Relaxed structures: ZrSe2

Superlattices of ZrSe2 and WSe2 were built with (0001) interfaces. Each has n planes of Zr and then n of W, and n was varied. Each stands free: its atoms and lattice relaxed, so the two kinds of layer share one in-plane lattice. The two pure crystals are given unstrained, in the same structure.

ZrSe2 (R3m), relaxed in r2SCAN+rVV10 (our DFT code):
{"group": "R3m", "cell": {"a": 3.693, "c": 19.485}, "sites": [["Se", "3a", 0, 0, 0.5806], ["Se", "3a", 0, 0, 0.7526], ["Zr", "3a", 0, 0, 0.0002]]}

ZrSe2 (R3m), relaxed in optB88-vdW (CP2K):
{"group": "R3m", "cell": {"a": 3.709, "c": 19.572}, "sites": [["Se", "3a", 0, 0, 0.5801], ["Se", "3a", 0, 0, 0.753], ["Zr", "3a", 0, 0, 0.0002]]}

ZrWSe4 (R3m), 1 + 1 superlattice, relaxed in r2SCAN+rVV10 (our DFT code):
{"group": "R3m", "cell": {"a": 3.491, "c": 38.847}, "sites": [["Se", "3a", 0, 0, 0.2918], ["Se", "3a", 0, 0, 0.3742], ["Se", "3a", 0, 0, 0.789], ["Se", "3a", 0, 0, 0.8782], ["W", "3a", 0, 0, 0.9997], ["Zr", "3a", 0, 0, 0.5004]]}

ZrWSe4 (R3m), 1 + 1 superlattice, relaxed in rVV10 (our DFT code):
{"group": "R3m", "cell": {"a": 3.54, "c": 38.819}, "sites": [["Se", "3a", 0, 0, 0.2911], ["Se", "3a", 0, 0, 0.3751], ["Se", "3a", 0, 0, 0.7882], ["Se", "3a", 0, 0, 0.8788], ["W", "3a", 0, 0, 0.9998], ["Zr", "3a", 0, 0, 0.5003]]}

ZrWSe4 (R3m), 1 + 1 superlattice, relaxed in optB88-vdW (CP2K):
{"group": "R3m", "cell": {"a": 3.522, "c": 39.208}, "sites": [["Se", "3a", 0, 0, 0.1219], ["Se", "3a", 0, 0, 0.211], ["Se", "3a", 0, 0, 0.6255], ["Se", "3a", 0, 0, 0.7083], ["W", "3a", 0, 0, 0.0002], ["Zr", "3a", 0, 0, 0.4997]]}

ZrWSe4 (R3m), 2 + 2 superlattice, relaxed in r2SCAN+rVV10 (our DFT code):
{"group": "R3m", "cell": {"a": 3.491, "c": 77.758}, "sites": [["Se", "3a", 0, 0, 0.06], ["Se", "3a", 0, 0, 0.1046], ["Se", "3a", 0, 0, 0.312], ["Se", "3a", 0, 0, 0.3531], ["Se", "3a", 0, 0, 0.5638], ["Se", "3a", 0, 0, 0.605], ["Se", "3a", 0, 0, 0.8118], ["Se", "3a", 0, 0, 0.8564], ["W", "3a", 0, 0, 0.2511], ["W", "3a", 0, 0, 0.9992], ["Zr", "3a", 0, 0, 0.5007], ["Zr", "3a", 0, 0, 0.749]]}

ZrWSe4 (R3m), 2 + 2 superlattice, relaxed in rVV10 (our DFT code):
{"group": "R3m", "cell": {"a": 3.54, "c": 77.671}, "sites": [["Se", "3a", 0, 0, 0.0597], ["Se", "3a", 0, 0, 0.105], ["Se", "3a", 0, 0, 0.3116], ["Se", "3a", 0, 0, 0.3536], ["Se", "3a", 0, 0, 0.5633], ["Se", "3a", 0, 0, 0.6053], ["Se", "3a", 0, 0, 0.8115], ["Se", "3a", 0, 0, 0.8568], ["W", "3a", 0, 0, 0.251], ["W", "3a", 0, 0, 0.9992], ["Zr", "3a", 0, 0, 0.5007], ["Zr", "3a", 0, 0, 0.749]]}

WSe2 (R3m), relaxed in r2SCAN+rVV10 (our DFT code):
{"group": "R3m", "cell": {"a": 3.302, "c": 19.742}, "sites": [["Se", "3a", 0, 0, 0.2491], ["Se", "3a", 0, 0, 0.4176], ["W", "3a", 0, 0, 0]]}
